Relaxed structures: CuGaSe2

One point defect at a time was put into CuGaSe2: Cu vacancy; Cu interstitial. The perfect cell has 32 atoms. Its lattice was held, and the atoms relaxed.

CuGaSe2 (I-42d), relaxed in LDA (GPAW):
{"group": "I-42d", "cell": {"a": 5.524, "c": 10.997}, "sites": [["Cu", "4a", 0, 0, 0], ["Ga", "4b", 0, 0, 0.5], ["Se", "8d", 0.2402, 0.75, 0.125]]}

A neutral Cu vacancy in CuGaSe2 (I-42d), 32-atom cell, relaxed in LDA (GPAW):
{"group": "I-4", "cell": {"a": 7.812, "c": 21.994}, "sites": [["Cu", "2a", 0, 0, 0], ["Cu", "2b", 0, 0, 0.5], ["Cu", "2c", 0, 0.5, 0.25], ["Cu", "8g", 0.2409, 0.7489, 0.6276], ["Ga", "4e", 0, 0, 0.2539], ["Ga", "4f", 0, 0.5, 0.0005], ["Ga", "8g", 0.2448, 0.2489, 0.6271], ["Se", "8g", 0.0009, 0.7323, 0.6921], ["Se", "8g", 0.0048, 0.2452, 0.937], ["Se", "8g", 0.0067, 0.747, 0.1876], ["Se", "8g", 0.0069, 0.2439, 0.4364]]}

A neutral Cu interstitial in CuGaSe2 (I-42d), 32-atom cell, relaxed in LDA (GPAW):
33
Lattice="5.5239 -5.5239 0 -5.5239 -5.5239 0 0 -5.5239 -10.9969" pbc="T T T"
Cu 0 -5.524 -10.765
Se 1.301 -12.404 -9.662
Se -1.301 -9.692 -9.662
Se 4.16 -9.621 -9.568
Se 1.364 -6.951 -9.568
Cu 0.005 -13.758 -8.25
Ga -2.701 -11.056 -8.254
Ga 2.701 -11.039 -8.254
Cu -0.005 -8.338 -8.25
Se -4.1 -9.583 -6.958
Se -1.423 -6.989 -6.958
Se -1.388 -12.505 -6.828
Se 1.388 -9.591 -6.828
Ga 0 -5.524 -5.663
Ga 0 -11.048 -5.502
Cu -2.762 -8.286 -5.527
Cu 2.762 -8.286 -5.396
Se -1.512 -9.726 -4.157
Se -4.011 -6.845 -4.157
Se 1.316 -6.927 -4.125
Se -1.316 -4.121 -4.125
Ga -0.146 -8.319 -2.761
Ga 0.146 -2.729 -2.761
Cu 2.784 -5.666 -2.748
Cu -2.784 -5.382 -2.748
Cu 2.762 -8.286 -2.627
Se -1.438 -6.808 -1.398
Se 1.438 -4.239 -1.398
Se 1.22 -9.767 -1.33
Se 4.304 -6.805 -1.33
Cu 0 -5.524 -0.061
Ga -2.762 -8.286 -0.02
Ga 2.762 -8.286 -0.006
